Relaxed structures: Fe3CoS2Se2

A uniaxial stress strained Fe3CoS2Se2 along [100]. Positive strain is tensile. Indices refer to the conventional cell of the ordered crystal (Pm). The atoms and the rest of the lattice relaxed, so that the only stress is the imposed one.

Fe3CoS2Se2 (Pm), -1% uniaxial strain along [100], relaxed in PBEsol (VASP):
{"group": "Pm", "cell": {"a": 5.068, "b": 3.302, "c": 6.297, "beta": 99.48}, "sites": [["Co", "1a", 0.0436, 0, 0.9803], ["Fe", "1a", 0.5365, 0, 0.919], ["Fe", "1b", 0.4676, 0.5, 0.5818], ["Fe", "1b", 0.956, 0.5, 0.5185], ["S", "1a", 0.7662, 0, 0.6637], ["S", "1b", 0.2348, 0.5, 0.8335], ["Se", "1a", 0.2444, 0, 0.359], ["Se", "1b", 0.7509, 0.5, 0.1442]]}

Fe3CoS2Se2 (Pm), -2% uniaxial strain along [100], relaxed in PBEsol (VASP):
{"group": "Pm", "cell": {"a": 5.016, "b": 3.31, "c": 6.316, "beta": 99.45}, "sites": [["Co", "1a", 0.044, 0, 0.9815], ["Fe", "1a", 0.5357, 0, 0.9185], ["Fe", "1b", 0.4684, 0.5, 0.5826], ["Fe", "1b", 0.9558, 0.5, 0.5173], ["S", "1a", 0.7674, 0, 0.664], ["S", "1b", 0.2335, 0.5, 0.8332], ["Se", "1a", 0.2449, 0, 0.3594], ["Se", "1b", 0.7504, 0.5, 0.1437]]}

Fe3CoS2Se2 (Pm), -3% uniaxial strain along [100], relaxed in PBEsol (VASP):
{"group": "Pm", "cell": {"a": 4.965, "b": 3.318, "c": 6.336, "beta": 99.43}, "sites": [["Co", "1a", 0.0443, 0, 0.9826], ["Fe", "1a", 0.5349, 0, 0.9179], ["Fe", "1b", 0.4691, 0.5, 0.5834], ["Fe", "1b", 0.9556, 0.5, 0.5161], ["S", "1a", 0.7684, 0, 0.6642], ["S", "1b", 0.2322, 0.5, 0.833], ["Se", "1a", 0.2454, 0, 0.3597], ["Se", "1b", 0.7501, 0.5, 0.1431]]}

Fe3CoS2Se2 (Pm), -3% uniaxial strain along [100], other dimensions held, relaxed in PBEsol (VASP):
{"group": "Pm", "cell": {"a": 4.965, "b": 3.295, "c": 6.271, "beta": 99.22}, "sites": [["Co", "1a", 0.0428, 0, 0.9834], ["Fe", "1a", 0.5339, 0, 0.9193], ["Fe", "1b", 0.47, 0.5, 0.5818], ["Fe", "1b", 0.9572, 0.5, 0.5154], ["S", "1a", 0.7689, 0, 0.6641], ["S", "1b", 0.232, 0.5, 0.8333], ["Se", "1a", 0.2468, 0, 0.3576], ["Se", "1b", 0.7485, 0.5, 0.1452]]}
